Relaxed structures: Zr2PdGa

The amount of Al in Zr2PdGa was varied, by putting it in place of one Ga atom in cells of 32 and 16 atoms. In each cell the atoms and the lattice relaxed.

Zr2PdGa (P4/mmm), relaxed in PBEsol (our DFT code):
{"group": "P4/mmm", "cell": {"a": 3.021, "c": 7.815}, "sites": [["Ga", "1d", 0.5, 0.5, 0.5], ["Pd", "1c", 0.5, 0.5, 0], ["Zr", "2g", 0, 0, 0.2484]]}

Zr2PdGa (P4/mmm), relaxed in r2SCAN+SOC (our DFT code):
{"group": "P4/mmm", "cell": {"a": 3.061, "c": 7.828}, "sites": [["Ga", "1d", 0.5, 0.5, 0.5], ["Pd", "1c", 0.5, 0.5, 0], ["Zr", "2g", 0, 0, 0.2486]]}

Zr2PdGa (P4/mmm), relaxed in HSE06 (our DFT code):
{"group": "P4/mmm", "cell": {"a": 3.064, "c": 7.805}, "sites": [["Ga", "1d", 0.5, 0.5, 0.5], ["Pd", "1c", 0.5, 0.5, 0], ["Zr", "2g", 0, 0, 0.2487]]}

Zr2PdGa (P4/mmm), relaxed in AM05 (SIESTA):
{"group": "P4/mmm", "cell": {"a": 3.032, "c": 7.772}, "sites": [["Ga", "1d", 0.5, 0.5, 0.5], ["Pd", "1c", 0.5, 0.5, 0], ["Zr", "2g", 0, 0, 0.2476]]}

Al substituting for Ga in Zr2PdGa (P4/mmm), 12.5% Al, relaxed in r2SCAN (our DFT code):
{"group": "I4/mmm", "cell": {"a": 8.647, "c": 15.721}, "sites": [["Al", "2a", 0, 0, 0], ["Ga", "2b", 0, 0, 0.5], ["Ga", "4c", 0, 0.5, 0], ["Ga", "8h", 0.2459, 0.2459, 0], ["Pd", "4d", 0, 0.5, 0.25], ["Pd", "4e", 0, 0, 0.2502], ["Pd", "8f", 0.25, 0.25, 0.25], ["Zr", "16n", 0, 0.2492, 0.3755], ["Zr", "16n", 0, 0.2515, 0.127]]}

Al substituting for Ga in Zr2PdGa (P4/mmm), 12.5% Al, relaxed in PBEsol (our DFT code):
{"group": "I4/mmm", "cell": {"a": 8.53, "c": 15.704}, "sites": [["Al", "2a", 0, 0, 0], ["Ga", "2b", 0, 0, 0.5], ["Ga", "4c", 0, 0.5, 0], ["Ga", "8h", 0.2464, 0.2464, 0], ["Pd", "4d", 0, 0.5, 0.25], ["Pd", "4e", 0, 0, 0.2504], ["Pd", "8f", 0.25, 0.25, 0.25], ["Zr", "16n", 0, 0.2493, 0.3753], ["Zr", "16n", 0, 0.2515, 0.1271]]}

Al substituting for Ga in Zr2PdGa (P4/mmm), 12.5% Al, relaxed in r2SCAN+SOC (our DFT code):
{"group": "I4/mmm", "cell": {"a": 8.648, "c": 15.716}, "sites": [["Al", "2a", 0, 0, 0], ["Ga", "2b", 0, 0, 0.5], ["Ga", "4c", 0, 0.5, 0], ["Ga", "8h", 0.2458, 0.2458, 0], ["Pd", "4d", 0, 0.5, 0.25], ["Pd", "4e", 0, 0, 0.2502], ["Pd", "8f", 0.25, 0.25, 0.25], ["Zr", "16n", 0, 0.2492, 0.3755], ["Zr", "16n", 0, 0.2515, 0.1271]]}

Al substituting for Ga in Zr2PdGa (P4/mmm), 12.5% Al, relaxed in HSE06 (our DFT code):
{"group": "I4/mmm", "cell": {"a": 8.646, "c": 15.687}, "sites": [["Al", "2a", 0, 0, 0], ["Ga", "2b", 0, 0, 0.5], ["Ga", "4c", 0, 0.5, 0], ["Ga", "8h", 0.2465, 0.2465, 0], ["Pd", "4d", 0, 0.5, 0.25], ["Pd", "4e", 0, 0, 0.25], ["Pd", "8f", 0.25, 0.25, 0.25], ["Zr", "16n", 0, 0.2493, 0.3756], ["Zr", "16n", 0, 0.2513, 0.1267]]}

Al substituting for Ga in Zr2PdGa (P4/mmm), 25% Al, relaxed in r2SCAN (our DFT code):
{"group": "I4/mmm", "cell": {"a": 6.109, "c": 15.779}, "sites": [["Al", "2b", 0, 0, 0.5], ["Ga", "2a", 0, 0, 0], ["Ga", "4c", 0, 0.5, 0], ["Pd", "4d", 0, 0.5, 0.25], ["Pd", "4e", 0, 0, 0.2507], ["Zr", "16m", 0.249, 0.249, 0.1263]]}

Al substituting for Ga in Zr2PdGa (P4/mmm), 25% Al, relaxed in PBEsol (our DFT code):
{"group": "I4/mmm", "cell": {"a": 6.025, "c": 15.766}, "sites": [["Al", "2b", 0, 0, 0.5], ["Ga", "2a", 0, 0, 0], ["Ga", "4c", 0, 0.5, 0], ["Pd", "4d", 0, 0.5, 0.25], ["Pd", "4e", 0, 0, 0.2505], ["Zr", "16m", 0.2491, 0.2491, 0.1264]]}

Al substituting for Ga in Zr2PdGa (P4/mmm), 25% Al, relaxed in r2SCAN+SOC (our DFT code):
{"group": "I4/mmm", "cell": {"a": 6.108, "c": 15.781}, "sites": [["Al", "2b", 0, 0, 0.5], ["Ga", "2a", 0, 0, 0], ["Ga", "4c", 0, 0.5, 0], ["Pd", "4d", 0, 0.5, 0.25], ["Pd", "4e", 0, 0, 0.2507], ["Zr", "16m", 0.249, 0.249, 0.1263]]}

Al substituting for Ga in Zr2PdGa (P4/mmm), 25% Al, relaxed in HSE06 (our DFT code):
{"group": "I4/mmm", "cell": {"a": 6.115, "c": 15.722}, "sites": [["Al", "2b", 0, 0, 0.5], ["Ga", "2a", 0, 0, 0], ["Ga", "4c", 0, 0.5, 0], ["Pd", "4d", 0, 0.5, 0.25], ["Pd", "4e", 0, 0, 0.2507], ["Zr", "16m", 0.2492, 0.2492, 0.1262]]}

Al substituting for Ga in Zr2PdGa (P4/mmm), 25% Al, relaxed in AM05 (SIESTA):
{"group": "I4/mmm", "cell": {"a": 6.058, "c": 15.639}, "sites": [["Al", "2b", 0, 0, 0.5], ["Ga", "2a", 0, 0, 0], ["Ga", "4c", 0, 0.5, 0], ["Pd", "4d", 0, 0.5, 0.25], ["Pd", "4e", 0, 0, 0.2507], ["Zr", "16m", 0.249, 0.249, 0.127]]}
